Relaxed structures: Al2B2P3Sb

One point defect at a time was put into Al2B2P3Sb: P-on-Al antisite (3-fold site); P vacancy (site 3 of 3); Sb-on-P antisite (site 3 of 3). The perfect cell has 32 atoms. Its lattice was held, and the atoms relaxed.

A neutral P-on-Al antisite (3-fold site) in Al2B2P3Sb (R3m), 32-atom cell, relaxed in r2SCAN (VASP):
{"group": "R3m", "cell": {"a": 7.338, "c": 36.567}, "sites": [["Al", "3a", 0, 0, 0.2432], ["Al", "9b", 0.002, 0.501, 0.9999], ["Al", "9b", 0.1669, 0.3338, 0.5761], ["B", "3a", 0, 0, 0.4988], ["B", "3a", 0, 0, 0.7615], ["B", "9b", 0.1671, 0.3342, 0.8315], ["B", "9b", 0.1673, 0.3346, 0.0955], ["P", "3a", 0, 0, 0.3078], ["P", "3a", 0, 0, 0.5525], ["P", "3a", 0, 0, 0.8146], ["P", "3a", 0, 0, 0.9955], ["P", "9b", 0.1669, 0.3338, 0.8854], ["P", "9b", 0.167, 0.3341, 0.1482], ["P", "9b", 0.1673, 0.3345, 0.6404], ["Sb", "3a", 0, 0, 0.0757], ["Sb", "9b", 0.0006, 0.5003, 0.0731]]}

A neutral P-on-Al antisite (3-fold site) in Al2B2P3Sb (R3m), 32-atom cell, relaxed in PBEsol (VASP):
{"group": "R3m", "cell": {"a": 7.304, "c": 36.583}, "sites": [["Al", "3a", 0, 0, 0.7568], ["Al", "9b", 0.0006, 0.5003, 0.757], ["Al", "9b", 0.1681, 0.3361, 0.333], ["B", "3a", 0, 0, 0.2383], ["B", "3a", 0, 0, 0.5018], ["B", "9b", 0.0005, 0.5003, 0.5022], ["B", "9b", 0.0015, 0.5007, 0.238], ["P", "3a", 0, 0, 0.0031], ["P", "3a", 0, 0, 0.1853], ["P", "3a", 0, 0, 0.4481], ["P", "3a", 0, 0, 0.6924], ["P", "9b", 0.0003, 0.5002, 0.4484], ["P", "9b", 0.0023, 0.5011, 0.6926], ["P", "9b", 0.1667, 0.3333, 0.5185], ["Sb", "3a", 0, 0, 0.9245], ["Sb", "9b", 0.1668, 0.3336, 0.2601]]}

A neutral P vacancy (site 3 of 3) in Al2B2P3Sb (R3m), 32-atom cell, spin-polarized, relaxed in r2SCAN (VASP):
{"group": "R3m", "cell": {"a": 7.338, "c": 36.567}, "sites": [["Al", "3a", 0, 0, 0.2504], ["Al", "3a", 0, 0, 0.9972], ["Al", "9b", 0.1674, 0.3347, 0.5742], ["Al", "9b", 0.1702, 0.3404, 0.3327], ["B", "3a", 0, 0, 0.4984], ["B", "3a", 0, 0, 0.7582], ["B", "9b", 0.0033, 0.5017, 0.7604], ["B", "9b", 0.1865, 0.0932, 0.1702], ["P", "3a", 0, 0, 0.3129], ["P", "3a", 0, 0, 0.5512], ["P", "9b", 0.0004, 0.5002, 0.306], ["P", "9b", 0.004, 0.502, 0.8131], ["P", "9b", 0.1749, 0.3498, 0.8857], ["Sb", "3a", 0, 0, 0.0708], ["Sb", "9b", 0.1681, 0.3361, 0.4064]]}

A neutral P vacancy (site 3 of 3) in Al2B2P3Sb (R3m), 32-atom cell, spin-polarized, relaxed in PBEsol (VASP):
{"group": "R3m", "cell": {"a": 7.304, "c": 36.583}, "sites": [["Al", "3a", 0, 0, 0.0023], ["Al", "3a", 0, 0, 0.7491], ["Al", "9b", 0.0021, 0.5011, 0.7593], ["Al", "9b", 0.009, 0.5045, 0.0003], ["B", "3a", 0, 0, 0.2433], ["B", "3a", 0, 0, 0.502], ["B", "9b", 0.0917, 0.1833, 0.8299], ["B", "9b", 0.1685, 0.337, 0.5726], ["P", "3a", 0, 0, 0.4492], ["P", "3a", 0, 0, 0.6865], ["P", "9b", 0.0002, 0.5001, 0.6942], ["P", "9b", 0.0176, 0.5088, 0.4481], ["P", "9b", 0.1674, 0.3349, 0.52], ["Sb", "3a", 0, 0, 0.9288], ["Sb", "9b", 0.0006, 0.5003, 0.9267]]}

A neutral Sb-on-P antisite (site 3 of 3) in Al2B2P3Sb (R3m), 32-atom cell, relaxed in r2SCAN (VASP):
{"group": "R3m", "cell": {"a": 7.338, "c": 36.567}, "sites": [["Al", "3a", 0, 0, 0.2454], ["Al", "3a", 0, 0, 0.999], ["Al", "9b", 0.0015, 0.5007, 0.9988], ["Al", "9b", 0.1672, 0.3343, 0.5768], ["B", "3a", 0, 0, 0.4992], ["B", "3a", 0, 0, 0.7549], ["B", "9b", 0.0019, 0.5009, 0.7618], ["B", "9b", 0.1789, 0.3578, 0.8325], ["P", "3a", 0, 0, 0.3084], ["P", "3a", 0, 0, 0.5528], ["P", "9b", 0.0082, 0.5041, 0.8151], ["P", "9b", 0.1667, 0.3334, 0.6413], ["P", "9b", 0.1693, 0.3387, 0.8865], ["Sb", "3a", 0, 0, 0.0723], ["Sb", "3a", 0, 0, 0.815], ["Sb", "9b", 0.0053, 0.5026, 0.0715]]}

A neutral Sb-on-P antisite (site 3 of 3) in Al2B2P3Sb (R3m), 32-atom cell, relaxed in PBEsol (VASP):
{"group": "R3m", "cell": {"a": 7.304, "c": 36.583}, "sites": [["Al", "3a", 0, 0, 0.0005], ["Al", "3a", 0, 0, 0.7545], ["Al", "9b", 0.0011, 0.5006, 0.7566], ["Al", "9b", 0.1673, 0.3346, 0.3341], ["B", "3a", 0, 0, 0.2449], ["B", "3a", 0, 0, 0.5012], ["B", "9b", 0.0251, 0.5125, 0.5011], ["B", "9b", 0.1675, 0.335, 0.5714], ["P", "3a", 0, 0, 0.4477], ["P", "3a", 0, 0, 0.6916], ["P", "9b", 0.0002, 0.5001, 0.6922], ["P", "9b", 0.0056, 0.5028, 0.4474], ["P", "9b", 0.1705, 0.3409, 0.5182], ["Sb", "3a", 0, 0, 0.1849], ["Sb", "3a", 0, 0, 0.9273], ["Sb", "9b", 0.1694, 0.3388, 0.2615]]}
